Tetragonal Pd5AgSi from first principles

The starting structure is a calculated one from the Alexandria database (agm002187948).

We optimised the atoms and lattice with plane-wave r2SCAN in our DFT code, keeping the symmetry. For comparison we relaxed it with the hybrid HSE06 (our DFT code) and PBEsol (our DFT code).

Computing times, on virtual CPUs of a shared AMD EPYC server
Method | k-points | One run
r2SCAN (our DFT code) | 9×9×5 | 40 s on 1 CPU
PBEsol (our DFT code) | 9×9×5 | 36 s on 1 CPU
r2SCAN+SOC (our DFT code) | 9×9×5 | 84 s on 1 CPU
MS-PBEl (VASP) | 9×9×5 | not given
HSE06 (our DFT code) | 7×7×4 | 42 s on 4 CPUs
HISS (our DFT code) | 7×7×4 | 42 s on 4 CPUs
One run is the wall time to compute the 7-atom cell from scratch, at fixed geometry with those k-points, plus any analysis of its bands, orbitals and charges, which differs between methods.

The resistivity is only the part that phonons cause in a perfect, ordered crystal, by the Boltzmann equation with harmonic phonons and no thermal expansion. In tests, half of 74 compounds measured 1.1 to 2 times r2SCAN's value, or 1.2 to 2.1 times PBEsol's, in part from their defects. A quarter measured more, carbides often several times as much, and a few about a third less than was computed. The mean over directions is the inverse of the mean conductivity, and is near a polycrystal's value. HSE06 tends to make a metal's bands too wide and its moments too large, so a GGA is often nearer to measurement. The density of states is a broadened average over interpolated bands, and can be 20% or more from the value at the Fermi level itself.

The crystal is tetragonal (P4/mmm). Its primitive cell in extended XYZ format, in Å:
7
Lattice="3.9477 0 0 0 3.9477 0 0 0 6.9159" pbc="T T T"
Si 0 0 3.458
Pd 0 0 0
Pd 0 1.974 2.052
Pd 0 1.974 4.864
Pd 1.974 0 2.052
Pd 1.974 0 4.864
Ag 1.974 1.974 0

Formation energy (eV/atom): r2SCAN gives −0.360, HSE06 gives −0.477, PBEsol gives −0.352
Volume per atom (Å³): r2SCAN gives 15.40, HSE06 gives 15.43, PBEsol gives 15.04
Resistivity from phonons at 300 K (mean over directions), in μΩ cm: r2SCAN gives 5.6, PBEsol gives 6.3
Bulk modulus (GPa): HSE06 gives 154, PBEsol gives 178
Density of states at E_F (states/eV per atom): r2SCAN gives 0.37, HSE06 gives 0.27, PBEsol gives 0.45
Shear modulus (GPa): HSE06 gives 47, PBEsol gives 56

It has no band gap in r2SCAN. It has none in HSE06 or HISS either.

At 0 K, r2SCAN finds no imaginary vibration in a supercell of 126 atoms.